Orthorhombic Pb3HfTi2O9 from first principles

This crystal was built from Pb3ZrTi2O9 (Pmm2; itself made from PbTiO3 by substitution) by replacing Zr by Hf.

Method
PBE: plane-wave DFT (VASP), gave the structure
HSE03: hybrid DFT (VASP), at the PBE geometry
SevenNet-l3i5: machine-learned potential, relaxed for itself

Computing times, on virtual CPUs of a shared server
Method | k-points | One run
PBE (VASP) | 6×2×5 | 3.9 min on 2 CPUs
revTPSS (VASP) | 6×2×5 | 6.1 min on 2 CPUs
HSE03 (VASP) | 3×1×3 | 5.3 min on 2 CPUs
SevenNet-l3i5 | n/a | 1 s on 1 CPU
One run is the wall time to compute the 15-atom cell from scratch, at fixed geometry with those k-points, plus any analysis of its bands, orbitals and charges, which differs between methods.

The HSE03 k-mesh misses a band edge, which was reached by a step of 0.58 eV along the PBE bands. Spin-orbit coupling is left out of the properties listed below, though the crystal holds Pb.

Structure
Orthorhombic, Pmm2 (No. 25), with a = 3.987 Å, b = 11.846 Å, c = 4.413 Å
O 1c (1/2, 0, 0.514), 2g (0, 0.1634, 0.507), 2h (1/2, 0.1640, 0.017), 2h (1/2, 0.3254, 0.509), 1b (0, 1/2, 0.517), 1d (1/2, 1/2, 0.980)
Ti 2h (1/2, 0.1633, 0.415)
Hf 1d (1/2, 1/2, 0.426)
Pb 1a (0, 0, 0.862), 2g (0, 0.3269, 0.867)

Hf has 6 O at 1.96 to 2.45 Å; Ti has 5 O at 1.76 to 2.03 Å; Pb has 8 O at 2.49 to 2.90 Å.

Stability
At 0 K, SevenNet-l3i5 finds no imaginary vibration in a supercell of 60 atoms.

Properties
Band gap (eV): PBE gives 2.14, HSE03 gives 3.22
Formation energy (eV/atom): PBE gives −2.410, SevenNet-l3i5 gives −2.397
Volume per atom (Å³): PBE gives 13.90, SevenNet-l3i5 gives 13.93
Bulk modulus (GPa): SevenNet-l3i5 gives 65

In PBE the gap is indirect; the valence edge is mainly O p and Pb s; the conduction edge is mainly Ti d.